SnMoS4 (Amm2)

SnMoS4 was derived from WMoS4 (Amm2) by replacing W by Sn.

Method
r2SCAN+D3(BJ): meta-GGA DFT (our DFT code), gave the structure
HSE06+D3(BJ): hybrid DFT (our DFT code), relaxed for itself
rVV10: plane-wave DFT (our DFT code), relaxed for itself
LDA: plane-wave DFT (GPAW), at the r2SCAN+D3(BJ) geometry

Computing times, on virtual CPUs of a shared AMD EPYC server
Method | k-points | One run
r2SCAN+D3(BJ) (our DFT code) | 11×7×7 | 64 s on 1 CPU
rVV10 (our DFT code) | 11×7×7 | 53 s on 1 CPU
LDA (GPAW) | 11×7×7 | not given
r2SCAN+rVV10 (VASP) | 11×7×7 | not given
TASK (VASP) | 11×7×7 | not given
HSE12s+SOC (our DFT code) | 6×4×4 | 8.4 min on 4 CPUs
HSE06+D3(BJ) (our DFT code) | 10×7×7 | 1.7 min on 6 CPUs
PBEsol+DMFT (w2dynamics) | 10×6×6 | not given
One run is the wall time to compute the 6-atom cell from scratch, at fixed geometry with those k-points, plus any analysis of its bands, orbitals and charges, which differs between methods. DMFT's k-points and times are for primitive cells, which can have fewer atoms, and one run covers its bands and all the iterations of its loop.

A machine-learned potential finds that this structure, once disturbed, distorts and gains at least 15 meV per atom. The formation energy's elemental references include the S8 molecule. HSE06+D3(BJ) (our DFT code): In tests on layered crystals, this functional made a layer's own lattice about 1% too small, and put the layers about 3% too close. HSE06+D3(BJ) tends to make a metal's bands too wide and its moments too large, so a GGA is often nearer to measurement. The density of states is a broadened average over interpolated bands, and can be 20% or more from the value at the Fermi level itself.

Structure
The crystal is orthorhombic (Amm2). Its primitive cell in POSCAR format:
SnMoS4
1.0
3.382 0 0
0 6.0588 3.0756
0 -6.0588 3.0756
S Mo Sn
4 1 1
Direct
0 0.7652 0.5156
0 0.5156 0.7652
0.5 0.3262 0.0699
0.5 0.0699 0.3262
0.5 0.4988 0.4988
0 0.0012 0.0012

Properties
Method | Formation energy (eV/atom) | Volume per atom (Å³) | Density of states at E_F (states/eV per atom) | Highest phonon at Γ (cm⁻¹)
r2SCAN+D3(BJ) | −0.465 | 21.01 | 0.31 | 392
HSE06+D3(BJ) | −0.434 | 19.73 | 0.23 | n/a
rVV10 | −0.433 | 21.82 | 0.47 | 362
LDA | n/a | n/a | 0.45 | n/a

It has no band gap in r2SCAN+D3(BJ), and the states at the Fermi level are mainly Mo d and S p. It has none in HSE06+D3(BJ) either. Dynamical mean-field theory (PBEsol+DMFT in w2dynamics; U = 3.2 eV and J = 0.53 eV on Mo d; a static U of 3 eV on S p) describes the paramagnet at 600 K. Such results depend on U and J, and some true Mott insulators stay metals. The paramagnet is a Fermi liquid. It has a mass enhancement of 1.2 and no large unscreened d moment.

Stability
At 0 K, r2SCAN+D3(BJ) finds no imaginary vibration at the zone centre, though rVV10 finds a vibration that is very soft or unstable.